Relaxed structures: BaSn2O3

Films of BaSn2O3 with (001) faces were cut to different thicknesses. Each has the bulk's composition, and bare surfaces. Indices refer to the conventional cell of the ordered crystal (Imma). The in-plane lattice was held at the bulk's, and all atoms relaxed.

BaSn2O3 (Imma), relaxed in optPBE-vdW (VASP):
{"group": "Imma", "cell": {"a": 6.258, "b": 8.103, "c": 10.557}, "sites": [["Ba", "4e", 0, 0.25, 0.0531], ["O", "4e", 0, 0.25, 0.3108], ["O", "8f", 0.2251, 0, 0.5], ["Sn", "8h", 0, 0.006, 0.6523]]}

The (001) surface of BaSn2O3 (Imma), 5.1 Å film, relaxed in r2SCAN (VASP):
12
Lattice="6.2044 0 0 0 8.1149 0 0 0 16.8423" pbc="T T F"
O 0 2.029 6.74
Sn 0 0.002 6.834
Sn 0 4.055 6.834
Ba 3.102 2.029 7.843
O 1.441 0 8.421
O 4.763 0 8.421
O 1.441 4.057 8.421
O 4.763 4.057 8.421
Ba 3.102 6.086 8.999
Sn 0 4.06 10.008
Sn 0 8.113 10.008
O 0 6.086 10.103

The (001) surface of BaSn2O3 (Imma), 5.1 Å film, relaxed in PBEsol (VASP):
12
Lattice="6.121 0 0 0 8.021 0 0 0 16.8423" pbc="T T F"
O 0 2.005 6.663
Sn 0 4.037 6.834
Sn 0 7.994 6.834
Ba 3.06 2.005 7.79
O 1.45 0 8.421
O 4.671 0 8.421
O 1.45 4.01 8.421
O 4.671 4.01 8.421
Ba 3.06 6.016 9.052
Sn 0 0.027 10.009
Sn 0 3.984 10.009
O 0 6.016 10.179

The (001) surface of BaSn2O3 (Imma), 5.1 Å film, relaxed in optPBE-vdW (VASP):
12
Lattice="6.2592 0 0 0 8.1034 0 0 0 16.8423" pbc="T T F"
O 0 2.026 6.613
Sn 0 4.077 6.806
Sn 0 8.078 6.806
Ba 3.13 2.026 7.792
O 1.471 0 8.421
O 4.788 0 8.421
O 1.471 4.052 8.421
O 4.788 4.052 8.421
Ba 3.13 6.078 9.05
Sn 0 0.025 10.037
Sn 0 4.026 10.037
O 0 6.078 10.229

The (001) surface of BaSn2O3 (Imma), 10.3 Å film, relaxed in r2SCAN (VASP):
24
Lattice="6.2044 0 0 0 8.1149 0 0 0 21.973" pbc="T T F"
Sn 0 0.022 6.756
Sn 0 4.035 6.756
O 0 2.029 6.882
Ba 3.102 2.029 8.331
O 1.4 4.117 8.382
O 4.805 4.117 8.382
O 1.4 8.055 8.382
O 4.805 8.055 8.382
Ba 3.102 6.086 8.97
Sn 0 4.06 9.926
Sn 0 8.113 9.926
O 0 6.086 10.321
O 3.102 6.086 11.652
Sn 3.102 4.06 12.047
Sn 3.102 8.113 12.047
Ba 0 6.086 13.003
Ba 0 2.029 13.642
O 1.703 4.117 13.591
O 4.502 4.117 13.591
O 1.703 8.055 13.591
O 4.502 8.055 13.591
O 3.102 2.029 15.091
Sn 3.102 0.022 15.217
Sn 3.102 4.035 15.217

The (001) surface of BaSn2O3 (Imma), 10.3 Å film, relaxed in PBEsol (VASP):
24
Lattice="6.121 0 0 0 8.021 0 0 0 21.973" pbc="T T F"
O 0 2.005 6.674
Sn 0 4.031 6.747
Sn 0 8.001 6.747
Ba 3.06 2.005 8.025
O 1.408 4.035 8.371
O 4.713 4.035 8.371
O 1.408 7.996 8.371
O 4.713 7.996 8.371
Ba 3.06 6.016 9.033
Sn 0 0.039 9.927
Sn 0 3.971 9.927
O 0 6.016 10.305
O 3.06 6.016 11.668
Sn 3.06 0.039 12.046
Sn 3.06 3.971 12.046
Ba 0 6.016 12.94
O 1.653 4.035 13.602
O 4.468 4.035 13.602
O 1.653 7.996 13.602
O 4.468 7.996 13.602
Ba 0 2.005 13.948
Sn 3.06 4.031 15.226
Sn 3.06 8.001 15.226
O 3.06 2.005 15.299

The (001) surface of BaSn2O3 (Imma), 10.3 Å film, relaxed in optPBE-vdW (VASP):
24
Lattice="6.2592 0 0 0 8.1034 0 0 0 21.973" pbc="T T F"
O 0 2.026 6.548
Sn 0 4.073 6.653
Sn 0 8.082 6.653
Ba 3.13 2.026 7.914
O 1.434 4.074 8.302
O 4.825 4.074 8.302
O 1.434 8.081 8.302
O 4.825 8.081 8.302
Ba 3.13 6.078 8.986
Sn 0 0.043 9.88
Sn 0 4.008 9.88
O 0 6.078 10.295
O 3.13 6.078 11.678
Sn 3.13 0.043 12.093
Sn 3.13 4.008 12.093
Ba 0 6.078 12.986
O 1.696 4.074 13.671
O 4.564 4.074 13.671
O 1.696 8.081 13.671
O 4.564 8.081 13.671
Ba 0 2.026 14.059
Sn 3.13 4.073 15.32
Sn 3.13 8.082 15.32
O 3.13 2.026 15.425

The (001) surface of BaSn2O3 (Imma), 15.4 Å film, relaxed in PBEsol (VASP):
36
Lattice="6.121 0 0 0 8.021 0 0 0 27.1037" pbc="T T F"
O 0 2.005 6.67
Sn 0 4.031 6.722
Sn 0 8.001 6.722
Ba 3.06 2.005 8.031
O 1.408 4.047 8.344
O 4.713 4.047 8.344
O 1.408 7.985 8.344
O 4.713 7.985 8.344
Ba 3.06 6.016 8.989
Sn 0 0.034 9.905
Sn 0 3.976 9.905
O 0 6.016 10.32
O 3.06 6.016 11.645
Sn 3.06 0.046 11.968
Sn 3.06 3.965 11.968
Ba 0 6.016 12.974
O 1.678 0 13.552
O 4.443 0 13.552
O 1.678 4.01 13.552
O 4.443 4.01 13.552
Ba 0 2.005 14.13
Sn 3.06 4.056 15.136
Sn 3.06 7.975 15.136
O 3.06 2.005 15.459
O 0 2.005 16.784
Sn 0 4.045 17.198
Sn 0 7.987 17.198
Ba 3.06 2.005 18.115
O 1.408 0.036 18.76
O 4.713 0.036 18.76
O 1.408 3.974 18.76
O 4.713 3.974 18.76
Ba 3.06 6.016 19.073
Sn 0 0.02 20.382
Sn 0 3.99 20.382
O 0 6.016 20.433

The (001) surface of BaSn2O3 (Imma), 15.4 Å film, relaxed in optPBE-vdW (VASP):
36
Lattice="6.2592 0 0 0 8.1034 0 0 0 27.1037" pbc="T T F"
O 0 2.026 6.477
Sn 0 4.073 6.57
Sn 0 8.082 6.57
Ba 3.13 2.026 7.849
O 1.434 4.082 8.218
O 4.825 4.082 8.218
O 1.434 8.073 8.218
O 4.825 8.073 8.218
Ba 3.13 6.078 8.879
Sn 0 0.04 9.801
Sn 0 4.012 9.801
O 0 6.078 10.245
O 3.13 6.078 11.585
Sn 3.13 0.051 11.948
Sn 3.13 4.001 11.948
Ba 0 6.078 12.954
O 1.719 0 13.552
O 4.54 0 13.552
O 1.719 4.052 13.552
O 4.54 4.052 13.552
Ba 0 2.026 14.15
Sn 3.13 4.102 15.156
Sn 3.13 8.053 15.156
O 3.13 2.026 15.519
O 0 2.026 16.858
Sn 0 4.091 17.302
Sn 0 8.064 17.302
Ba 3.13 2.026 18.225
O 1.434 0.031 18.885
O 4.825 0.031 18.885
O 1.434 4.021 18.885
O 4.825 4.021 18.885
Ba 3.13 6.078 19.255
Sn 0 0.021 20.533
Sn 0 4.03 20.533
O 0 6.078 20.627
